Crystal record: TaAu6Al (P4/mmm)

TaAu6Al was modelled from TaPt6Al (P4/mmm) by replacing Pt by Au.

The geometry is from r2SCAN (our DFT code, 500 eV cutoff) under symmetry constraints. Values from PBEsol (our DFT code), the machine-learned potential PET-OMat-S and TM (VASP) follow a separate relaxation.

Computing times, on virtual CPUs of a shared Intel Xeon server
Method | k-points | One run
r2SCAN (our DFT code) | 9×9×5 | 2.6 min on 1 CPU
PBEsol (our DFT code) | 9×9×5 | 2 min on 1 CPU
TM (VASP) | 9×9×5 | not given
r2SCAN+D3(BJ) (our DFT code) | 9×9×5 | 95 s on 1 CPU
HSE06 (our DFT code) | 7×7×4 | 3.1 min on 4 CPUs
PET-OMat-S | n/a | under 1 s on 1 CPU
One run is the wall time to compute the 8-atom cell from scratch, at fixed geometry with those k-points, plus any analysis of its bands, orbitals and charges, which differs between methods.

The cell's proportions changed by 64% as it relaxed. A machine-learned potential finds that this structure, once disturbed, distorts and gains at least 53 meV per atom. TM is Tao and Mo's meta-GGA, which comes from an expansion of the density matrix. The density of states is a broadened average over interpolated bands, and can be 20% or more from the value at the Fermi level itself.

data_TaAu6Al
_symmetry_space_group_name_H-M 'P4/mmm'
_symmetry_Int_Tables_number 123
_cell_length_a 4.869
_cell_length_b 4.869
_cell_length_c 5.866
_cell_angle_alpha 90
_cell_angle_beta 90
_cell_angle_gamma 90
loop_
_atom_site_label
_atom_site_fract_x
_atom_site_fract_y
_atom_site_fract_z
Al1 0 0 0.5
Ta1 0 0 0
Au1 0.5 0.5 0
Au2 0.5 0.5 0.5
Au3 0 0.5 0.2478

Formation energy (eV/atom): r2SCAN gives −0.010, PBEsol gives −0.043, PET-OMat-S gives −0.021, TM gives 0.007
Volume per atom (Å³): r2SCAN gives 17.39, PBEsol gives 17.00, PET-OMat-S gives 17.77, TM gives 17.04
Density of states at E_F (states/eV per atom): r2SCAN gives 0.30, PBEsol gives 0.32, TM gives 0.33
Highest phonon at Γ (cm⁻¹): r2SCAN gives 244, PBEsol gives 249, PET-OMat-S gives 215

It has no band gap in r2SCAN, and the states at the Fermi level are mainly Ta d and Au d. It has none in HSE06 either. The force field EAM has no result, as it relaxes the crystal to another structure.

At 0 K, r2SCAN finds it unstable, with imaginary vibration at the zone centre (down to 46i cm⁻¹).